Relaxed structures: TaGeNi12Ga2

Biaxial strain was applied to TaGeNi12Ga2 in the (001) plane. Positive strain is tensile. The atoms and the rest of the lattice relaxed, so that the only stress is the imposed one.

TaGeNi12Ga2 (I4/mmm), -1.5% biaxial strain in the (001) plane, relaxed in r2SCAN (VASP):
{"group": "I4/mmm", "cell": {"a": 4.991, "c": 14.359}, "sites": [["Ga", "4e", 0, 0, 0.2453], ["Ge", "2b", 0, 0, 0.5], ["Ni", "4c", 0, 0.5, 0], ["Ni", "4d", 0, 0.5, 0.25], ["Ni", "16m", 0.247, 0.247, 0.3744], ["Ta", "2a", 0, 0, 0]]}

TaGeNi12Ga2 (I4/mmm), -1.5% biaxial strain in the (001) plane, relaxed in PBEsol (VASP):
{"group": "I4/mmm", "cell": {"a": 4.974, "c": 14.337}, "sites": [["Ga", "4e", 0, 0, 0.2459], ["Ge", "2b", 0, 0, 0.5], ["Ni", "4c", 0, 0.5, 0], ["Ni", "4d", 0, 0.5, 0.25], ["Ni", "16m", 0.2474, 0.2474, 0.3746], ["Ta", "2a", 0, 0, 0]]}

TaGeNi12Ga2 (I4/mmm), -3% biaxial strain in the (001) plane, relaxed in r2SCAN (VASP):
{"group": "I4/mmm", "cell": {"a": 4.915, "c": 14.621}, "sites": [["Ga", "4e", 0, 0, 0.2459], ["Ge", "2b", 0, 0, 0.5], ["Ni", "4c", 0, 0.5, 0], ["Ni", "4d", 0, 0.5, 0.25], ["Ni", "16m", 0.2475, 0.2475, 0.3745], ["Ta", "2a", 0, 0, 0]]}

TaGeNi12Ga2 (I4/mmm), -3% biaxial strain in the (001) plane, relaxed in PBEsol (VASP):
{"group": "I4/mmm", "cell": {"a": 4.898, "c": 14.592}, "sites": [["Ga", "4e", 0, 0, 0.2465], ["Ge", "2b", 0, 0, 0.5], ["Ni", "4c", 0, 0.5, 0], ["Ni", "4d", 0, 0.5, 0.25], ["Ni", "16m", 0.2479, 0.2479, 0.3746], ["Ta", "2a", 0, 0, 0]]}

TaGeNi12Ga2 (I4/mmm), -4.5% biaxial strain in the (001) plane, relaxed in r2SCAN (VASP):
{"group": "I4/mmm", "cell": {"a": 4.839, "c": 14.873}, "sites": [["Ga", "4e", 0, 0, 0.2466], ["Ge", "2b", 0, 0, 0.5], ["Ni", "4c", 0, 0.5, 0], ["Ni", "4d", 0, 0.5, 0.25], ["Ni", "16m", 0.248, 0.248, 0.3745], ["Ta", "2a", 0, 0, 0]]}

TaGeNi12Ga2 (I4/mmm), -4.5% biaxial strain in the (001) plane, relaxed in PBEsol (VASP):
{"group": "I4/mmm", "cell": {"a": 4.822, "c": 14.838}, "sites": [["Ga", "4e", 0, 0, 0.247], ["Ge", "2b", 0, 0, 0.5], ["Ni", "4c", 0, 0.5, 0], ["Ni", "4d", 0, 0.5, 0.25], ["Ni", "16m", 0.2483, 0.2483, 0.3746], ["Ta", "2a", 0, 0, 0]]}

TaGeNi12Ga2 (I4/mmm), -4.5% biaxial strain in the (001) plane, other dimensions held, relaxed in r2SCAN (VASP):
{"group": "I4/mmm", "cell": {"a": 4.839, "c": 14.079}, "sites": [["Ga", "4e", 0, 0, 0.2458], ["Ge", "2b", 0, 0, 0.5], ["Ni", "4c", 0, 0.5, 0], ["Ni", "4d", 0, 0.5, 0.25], ["Ni", "16m", 0.2467, 0.2467, 0.3739], ["Ta", "2a", 0, 0, 0]]}

TaGeNi12Ga2 (I4/mmm), -4.5% biaxial strain in the (001) plane, other dimensions held, relaxed in PBEsol (VASP):
{"group": "I4/mmm", "cell": {"a": 4.822, "c": 14.067}, "sites": [["Ga", "4e", 0, 0, 0.2462], ["Ge", "2b", 0, 0, 0.5], ["Ni", "4c", 0, 0.5, 0], ["Ni", "4d", 0, 0.5, 0.25], ["Ni", "16m", 0.2471, 0.2471, 0.374], ["Ta", "2a", 0, 0, 0]]}
